Relaxed structures: HfRhP

One point defect at a time was put into HfRhP: P vacancy (next to 3 Hf and 6 Rh); Hf-on-Rh antisite. The perfect cell has 27 atoms. Its lattice was held, and the atoms relaxed.

HfRhP (P31m), relaxed in r2SCAN (our DFT code):
{"group": "P31m", "cell": {"a": 6.451, "c": 3.757}, "sites": [["Hf", "3c", 0, 0.5916, 0.0001], ["P", "1a", 0, 0, 0.9999], ["P", "2b", "1/3", "2/3", 0.5002], ["Rh", "3c", 0, 0.2599, 0.4998]]}

HfRhP (P31m), relaxed in PBEsol (our DFT code):
{"group": "P31m", "cell": {"a": 6.406, "c": 3.739}, "sites": [["Hf", "3c", 0, 0.4095, 0.9998], ["P", "1a", 0, 0, 0.0002], ["P", "2b", "1/3", "2/3", 0.4998], ["Rh", "3c", 0, 0.7428, 0.5002]]}

HfRhP (P31m), relaxed in SG4 (VASP):
{"group": "P31m", "cell": {"a": 6.4, "c": 3.731}, "sites": [["Hf", "3c", 0, 0.5904, 0.0001], ["P", "1a", 0, 0, 0.9999], ["P", "2b", "1/3", "2/3", 0.5002], ["Rh", "3c", 0, 0.257, 0.4998]]}

HfRhP (P31m), relaxed in r2SCAN+SOC (our DFT code):
{"group": "P31m", "cell": {"a": 6.45, "c": 3.754}, "sites": [["Hf", "3c", 0, 0.4084, 0.9999], ["P", "1a", 0, 0, 0.0001], ["P", "2b", "1/3", "2/3", 0.4998], ["Rh", "3c", 0, 0.74, 0.5002]]}

A neutral P vacancy (next to 3 Hf and 6 Rh) in HfRhP (P31m), 27-atom cell, relaxed in r2SCAN (our DFT code):
{"group": "R3m", "cell": {"a": 11.174, "c": 11.27}, "sites": [["Hf", "9b", 0.1931, 0.3862, 0.3326], ["Hf", "9b", 0.1955, 0.391, 0.0041], ["Hf", "9b", 0.216, 0.432, 0.6612], ["P", "3a", 0, 0, 0.34], ["P", "3a", 0, 0, 0.6676], ["P", "18c", 0.0033, 0.3351, 0.833], ["Rh", "9b", 0.082, 0.1641, 0.1729], ["Rh", "9b", 0.0888, 0.1776, 0.8131], ["Rh", "9b", 0.0904, 0.1808, 0.5144]]}

A neutral P vacancy (next to 3 Hf and 6 Rh) in HfRhP (P31m), 27-atom cell, relaxed in PBEsol (our DFT code):
{"group": "R3m", "cell": {"a": 11.095, "c": 11.217}, "sites": [["Hf", "9b", 0.1935, 0.3871, 0.3324], ["Hf", "9b", 0.1949, 0.3898, 0.0031], ["Hf", "9b", 0.2145, 0.429, 0.6628], ["P", "3a", 0, 0, 0.3401], ["P", "3a", 0, 0, 0.6674], ["P", "18c", 0.0024, 0.3344, 0.833], ["Rh", "9b", 0.0821, 0.1642, 0.1734], ["Rh", "9b", 0.088, 0.176, 0.8161], ["Rh", "9b", 0.0887, 0.1774, 0.5104]]}

A neutral P vacancy (next to 3 Hf and 6 Rh) in HfRhP (P31m), 27-atom cell, relaxed in SG4 (VASP):
{"group": "R3m", "cell": {"a": 11.085, "c": 11.194}, "sites": [["Hf", "9b", 0.1935, 0.3871, 0.3326], ["Hf", "9b", 0.1949, 0.3898, 0.003], ["Hf", "9b", 0.2143, 0.4286, 0.6627], ["P", "3a", 0, 0, 0.34], ["P", "3a", 0, 0, 0.6673], ["P", "18c", 0.0025, 0.3345, 0.833], ["Rh", "9b", 0.0822, 0.1643, 0.1735], ["Rh", "9b", 0.088, 0.176, 0.8159], ["Rh", "9b", 0.0886, 0.1773, 0.5104]]}

A neutral P vacancy (next to 3 Hf and 6 Rh) in HfRhP (P31m), 27-atom cell, relaxed in r2SCAN+SOC (our DFT code):
{"group": "R3m", "cell": {"a": 11.171, "c": 11.262}, "sites": [["Hf", "9b", 0.193, 0.386, 0.3326], ["Hf", "9b", 0.1955, 0.391, 0.0042], ["Hf", "9b", 0.2161, 0.4321, 0.6611], ["P", "3a", 0, 0, 0.3402], ["P", "3a", 0, 0, 0.6677], ["P", "18c", 0.0033, 0.3352, 0.833], ["Rh", "9b", 0.082, 0.164, 0.1728], ["Rh", "9b", 0.0889, 0.1779, 0.8128], ["Rh", "9b", 0.0904, 0.1809, 0.5146]]}

A neutral Hf-on-Rh antisite in HfRhP (P31m), 27-atom cell, relaxed in r2SCAN (our DFT code):
27
Lattice="-3.2257 -5.587 3.7565 6.4513 0 3.7565 -3.2257 5.587 3.7565" pbc="T T T"
Hf -0.753 1.304 1.803
Rh -0.773 -1.505 1.872
Rh 1.69 -0.083 1.872
Hf -2.652 0.025 3.735
Hf 1.304 2.309 3.735
Hf -1.885 3.265 3.724
P -3.163 5.479 3.683
Hf -1.873 -3.265 3.755
Hf 1.348 -2.334 3.78
P 0.028 -0.048 3.785
Hf 3.764 -0.011 3.755
P -3.224 -1.82 5.62
Rh -0.825 -1.402 5.605
Rh -4.809 0.028 5.621
Rh 1.626 0.013 5.605
P -3.214 1.83 5.619
P 3.188 1.882 5.62
P 0.022 3.698 5.619
Rh 2.38 4.179 5.621
P -0.042 -3.729 5.662
P 3.25 -1.828 5.662
Rh -0.857 1.484 5.678
Rh 2.349 -4.068 5.797
Hf 1.273 -2.204 7.521
Hf -2.644 0.02 7.53
P -0.039 0.067 7.547
Hf 1.305 2.3 7.53

A neutral Hf-on-Rh antisite in HfRhP (P31m), 27-atom cell, relaxed in PBEsol (our DFT code):
27
Lattice="-3.2029 -5.5476 3.7389 6.4058 0 3.7389 -3.2029 5.5476 3.7389" pbc="T T T"
Hf -0.752 1.302 1.797
Rh -0.76 -1.484 1.865
Rh 1.665 -0.084 1.865
Hf -1.858 -3.242 3.743
Hf -2.636 0.024 3.716
Hf 3.737 -0.012 3.743
Hf 1.297 2.295 3.716
Hf -1.87 3.239 3.705
P -3.141 5.441 3.673
Hf 1.341 -2.322 3.76
P 0.03 -0.052 3.766
P -0.039 -3.705 5.636
P -3.202 -1.796 5.592
P 3.228 -1.819 5.636
Rh -0.814 -1.384 5.59
Rh 1.605 0.012 5.59
Rh -0.842 1.458 5.639
P -3.19 1.818 5.593
P 3.157 1.875 5.592
P 0.021 3.671 5.593
Rh 2.342 -4.057 5.754
Hf 1.269 -2.198 7.486
Hf -2.632 0.019 7.494
P -0.037 0.064 7.507
Hf 1.3 2.289 7.494
Rh -0.834 -1.381 9.332
Rh 1.613 0.032 9.332

A neutral Hf-on-Rh antisite in HfRhP (P31m), 27-atom cell, relaxed in SG4 (VASP):
27
Lattice="-3.2001 -5.5427 3.7313 6.4002 0 3.7313 -3.2001 5.5427 3.7313" pbc="T T T"
Hf -0.751 1.3 1.796
Rh -0.76 -1.48 1.861
Rh 1.661 -0.082 1.861
Hf -1.855 -3.239 3.733
Hf -2.634 0.023 3.711
Hf 3.733 -0.013 3.733
Hf 1.297 2.293 3.711
Hf -1.869 3.237 3.699
P -3.14 5.438 3.665
Hf 1.341 -2.322 3.752
P 0.032 -0.055 3.759
P -0.038 -3.701 5.625
P -3.199 -1.796 5.582
P 3.224 -1.817 5.625
Rh -0.813 -1.383 5.58
Rh 1.604 0.012 5.58
Rh -0.84 1.455 5.622
P -3.188 1.817 5.582
P 3.155 1.872 5.582
P 0.02 3.67 5.582
Rh 2.341 -4.056 5.742
Hf 1.268 -2.197 7.47
Hf -2.631 0.019 7.478
P -0.037 0.065 7.491
Hf 1.299 2.288 7.478
Rh -0.833 -1.38 9.312
Rh 1.612 0.031 9.312

A neutral Hf-on-Rh antisite in HfRhP (P31m), 27-atom cell, relaxed in r2SCAN+SOC (our DFT code):
27
Lattice="-3.2248 -5.5856 3.7541 6.4497 0 3.7541 -3.2248 5.5856 3.7541" pbc="T T T"
Hf -0.753 1.304 1.803
Rh -0.773 -1.503 1.87
Rh 1.688 -0.082 1.87
Hf -2.652 0.025 3.734
Hf 1.304 2.309 3.734
Hf -1.885 3.265 3.722
Hf -1.873 -3.264 3.752
Hf 1.347 -2.333 3.778
P 0.028 -0.048 3.782
Hf 3.763 -0.01 3.752
P -3.223 -1.822 5.617
Rh -0.824 -1.402 5.602
Rh -4.806 0.027 5.619
Rh 1.626 0.013 5.602
P -3.214 1.83 5.615
P 3.189 1.88 5.617
P 0.023 3.698 5.615
Rh 2.38 4.176 5.619
P -0.042 -3.727 5.658
P 3.249 -1.827 5.658
Rh -0.858 1.485 5.674
Rh 2.347 -4.065 5.791
Hf 1.273 -2.204 7.517
Hf -2.643 0.02 7.525
P -0.038 0.065 7.542
Hf 1.304 2.299 7.525
P 0.061 -0.106 11.188
